Trigonal MgHgMo2N4 from first principles

MgHgMo2N4 was derived from MgZnMo2N4 (P-3m1) by replacing Zn by Hg.

How was it computed?
r2SCAN: meta-GGA DFT (VASP), gave the structure
HSE06: hybrid DFT (VASP), at the r2SCAN geometry
PBEsol: plane-wave DFT (Quantum ESPRESSO), relaxed for itself
PET-OMat-S: machine-learned potential, relaxed for itself

Computing times, on virtual CPUs of a shared Intel Xeon server
Method | k-points | One run
r2SCAN (VASP) | 15×15×4 | not given
r2SCAN (GPAW) | 15×15×4 | 4.9 min on 8 CPUs
PBEsol (Quantum ESPRESSO) | 15×15×4 | not given
r2SCAN+rVV10 (VASP) | 15×15×4 | not given
HSE06 (VASP) | 14×14×4 | not given
PET-OMat-S | n/a | under 1 s on 1 CPU
PBEsol+DMFT (w2dynamics) | 18×18×4 | not given
One run is the wall time to compute the 8-atom cell from scratch, at fixed geometry with those k-points, plus any analysis of its bands, orbitals and charges, which differs between methods. HSE06 (VASP) takes its exact exchange from every second k-point along each axis. DMFT's k-points and times are for primitive cells, which can have fewer atoms, and one run covers its bands and all the iterations of its loop.

A machine-learned potential finds that this structure, once disturbed, distorts and gains at least 66 meV per atom. HSE06 tends to make a metal's bands too wide and its moments too large, so a GGA is often nearer to measurement. The density of states is a broadened average over interpolated bands, and can be 20% or more from the value at the Fermi level itself.

Where are the atoms?
The crystal is trigonal (P-3m1). Its primitive cell in fractional coordinates:
a, b, c = 2.918, 2.918, 12.748 Å; α, β, γ = 90°, 90°, 120°
N 0.3333 0.6667 0.1096
N 0.6667 0.3333 0.8904
N 0.3333 0.6667 0.3031
N 0.6667 0.3333 0.6969
Mg 0 0 0
Hg 0 0 0.5
Mo 0 0 0.2154
Mo 0 0 0.7846

What does the calculation predict?
Method | Formation energy (eV/atom) | Volume per atom (Å³) | Density of states at E_F (states/eV per atom)
r2SCAN | −0.472 | 11.75 | 0.36
HSE06 | n/a | n/a | 0.25
PBEsol | −0.481 | 11.44 | 0.36
PET-OMat-S | −0.379 | 11.77 | n/a

It has no band gap in r2SCAN, and the states at the Fermi level are mainly Mo d and N p. It has none in HSE06 either. In GPAW, r2SCAN gives a formation energy of −0.431 eV/atom. Dynamical mean-field theory (PBEsol+DMFT in w2dynamics; U = 3.7 eV and J = 0.53 eV on Mo d; a static U of 6 eV on N p) describes the paramagnet at 600 K. Such results depend on U and J, and some true Mott insulators stay metals. The paramagnet is a Fermi liquid. It has a mass enhancement of 1.1 and no large unscreened d moment.

What is known of its stability?
At 0 K, PET-OMat-S finds it unstable against strain.